Relaxed structures: Sc

In pure Sc, a fraction x of the Sc atoms was replaced by Li. Every composition used one cell of 4 atoms, and the atoms and the lattice relaxed.

LiSc3 (Pm-3m), unstable to distortion according to a learned potential, relaxed in PBEsol (Quantum ESPRESSO):
{"group": "Pm-3m", "cell": {"a": 4.474}, "sites": [["Li", "1a", 0, 0, 0], ["Sc", "3c", 0, 0.5, 0.5]]}

LiSc3 (Pm-3m), unstable to distortion according to a learned potential, relaxed in PBE (CP2K):
{"group": "Pm-3m", "cell": {"a": 4.547}, "sites": [["Li", "1a", 0, 0, 0], ["Sc", "3c", 0, 0.5, 0.5]]}

LiSc (P4/mmm), relaxed in PBEsol (Quantum ESPRESSO):
{"group": "P4/mmm", "cell": {"a": 2.957, "c": 4.879}, "sites": [["Li", "1a", 0, 0, 0], ["Sc", "1d", 0.5, 0.5, 0.5]]}

LiSc (P4/mmm), relaxed in LDA (GPAW):
{"group": "P4/mmm", "cell": {"a": 2.89, "c": 4.839}, "sites": [["Li", "1a", 0, 0, 0], ["Sc", "1d", 0.5, 0.5, 0.5]]}

LiSc (P4/mmm), relaxed in PBE (CP2K):
{"group": "P4/mmm", "cell": {"a": 3.014, "c": 4.918}, "sites": [["Li", "1a", 0, 0, 0], ["Sc", "1d", 0.5, 0.5, 0.5]]}

Li3Sc (Pm-3m), unstable to distortion according to a learned potential, relaxed in PBEsol (Quantum ESPRESSO):
{"group": "Pm-3m", "cell": {"a": 4.374}, "sites": [["Li", "3d", 0, 0, 0.5], ["Sc", "1b", 0.5, 0.5, 0.5]]}

Li3Sc (Pm-3m), unstable to distortion according to a learned potential, relaxed in r2SCAN (GPAW):
{"group": "Pm-3m", "cell": {"a": 4.428}, "sites": [["Li", "3d", 0, 0, 0.5], ["Sc", "1b", 0.5, 0.5, 0.5]]}

Li3Sc (Pm-3m), unstable to distortion according to a learned potential, relaxed in PBE (CP2K):
{"group": "Pm-3m", "cell": {"a": 4.428}, "sites": [["Li", "3d", 0, 0, 0.5], ["Sc", "1b", 0.5, 0.5, 0.5]]}

Li (Fm-3m), relaxed in PBE (CP2K):
{"group": "Fm-3m", "cell": {"a": 4.365}, "sites": [["Li", "4a", 0, 0, 0]]}
